Relaxed structures: SiC

In SiC, one Si atom in 24 (site 3 of 3) was replaced by Al, P or Ga. All runs used one cell of 48 atoms, in which the atoms and the lattice relaxed.

Al substituting for Si (site 3 of 3) in SiC (P63mc), 1 in 24, relaxed in PBEsol (VASP):
{"group": "P3m1", "cell": {"a": 6.168, "c": 15.18}, "sites": [["Al", "1a", 0, 0, 0.4975], ["C", "1a", 0, 0, 0.3681], ["C", "1a", 0, 0, 0.8747], ["C", "1b", "1/3", "2/3", 0.2081], ["C", "1b", "1/3", "2/3", 0.5416], ["C", "1c", "2/3", "1/3", 0.0406], ["C", "1c", "2/3", "1/3", 0.7113], ["C", "3d", 0.0007, 0.5004, 0.875], ["C", "3d", 0.1667, 0.3334, 0.0416], ["C", "3d", 0.1668, 0.3337, 0.7086], ["C", "3d", 0.3352, 0.1676, 0.2068], ["C", "3d", 0.3463, 0.1732, 0.5444], ["C", "3d", 0.5002, 0.0005, 0.3743], ["Si", "1a", 0, 0, 0.9999], ["Si", "1b", "1/3", "2/3", 0.3329], ["Si", "1b", "1/3", "2/3", 0.6664], ["Si", "1c", "2/3", "1/3", 0.165], ["Si", "1c", "2/3", "1/3", 0.8346], ["Si", "3d", 0.0005, 0.5002, 0.9998], ["Si", "3d", 0.1666, 0.3333, 0.1663], ["Si", "3d", 0.1668, 0.3336, 0.8333], ["Si", "3d", 0.3325, 0.1662, 0.3315], ["Si", "3d", 0.3353, 0.1676, 0.667], ["Si", "3d", 0.5007, 0.0014, 0.4994]]}

P substituting for Si (site 3 of 3) in SiC (P63mc), 1 in 24, spin-polarized, relaxed in PBEsol (VASP):
{"group": "P3m1", "cell": {"a": 6.155, "c": 15.075}, "sites": [["C", "1a", 0, 0, 0.379], ["C", "1a", 0, 0, 0.8743], ["C", "1b", "1/3", "2/3", 0.2076], ["C", "1b", "1/3", "2/3", 0.5417], ["C", "1c", "2/3", "1/3", 0.0422], ["C", "1c", "2/3", "1/3", 0.7054], ["C", "3d", 0.0007, 0.5004, 0.3744], ["C", "3d", 0.1666, 0.3332, 0.0415], ["C", "3d", 0.1667, 0.3334, 0.7078], ["C", "3d", 0.3249, 0.1625, 0.5402], ["C", "3d", 0.3318, 0.1659, 0.2087], ["C", "3d", 0.5002, 0.0005, 0.8741], ["P", "1a", 0, 0, 0.4999], ["Si", "1a", 0, 0, 0], ["Si", "1b", "1/3", "2/3", 0.3317], ["Si", "1b", "1/3", "2/3", 0.667], ["Si", "1c", "2/3", "1/3", 0.1673], ["Si", "1c", "2/3", "1/3", 0.8323], ["Si", "3d", 0.0042, 0.5021, 0.4988], ["Si", "3d", 0.1665, 0.3331, 0.8333], ["Si", "3d", 0.1667, 0.3334, 0.1663], ["Si", "3d", 0.3312, 0.1656, 0.6673], ["Si", "3d", 0.3353, 0.1677, 0.333], ["Si", "3d", 0.5002, 0.0003, 0.0001]]}

Ga substituting for Si (site 3 of 3) in SiC (P63mc), 1 in 24, relaxed in PBEsol (VASP):
{"group": "P3m1", "cell": {"a": 6.169, "c": 15.187}, "sites": [["C", "1a", 0, 0, 0.3675], ["C", "1a", 0, 0, 0.8746], ["C", "1b", "1/3", "2/3", 0.208], ["C", "1b", "1/3", "2/3", 0.5416], ["C", "1c", "2/3", "1/3", 0.0405], ["C", "1c", "2/3", "1/3", 0.7117], ["C", "3d", 0.0008, 0.5004, 0.8751], ["C", "3d", 0.1667, 0.3334, 0.0415], ["C", "3d", 0.1668, 0.3337, 0.7086], ["C", "3d", 0.3352, 0.1676, 0.2067], ["C", "3d", 0.3486, 0.1743, 0.5448], ["C", "3d", 0.5002, 0.0004, 0.3742], ["Ga", "1a", 0, 0, 0.4974], ["Si", "1a", 0, 0, 0.9998], ["Si", "1b", "1/3", "2/3", 0.3328], ["Si", "1b", "1/3", "2/3", 0.6665], ["Si", "1c", "2/3", "1/3", 0.1648], ["Si", "1c", "2/3", "1/3", 0.8349], ["Si", "3d", 0.0005, 0.5003, 0.9998], ["Si", "3d", 0.1667, 0.3333, 0.1661], ["Si", "3d", 0.1668, 0.3336, 0.8334], ["Si", "3d", 0.3332, 0.1666, 0.3312], ["Si", "3d", 0.3356, 0.1678, 0.6675], ["Si", "3d", 0.5005, 0.0009, 0.4993]]}
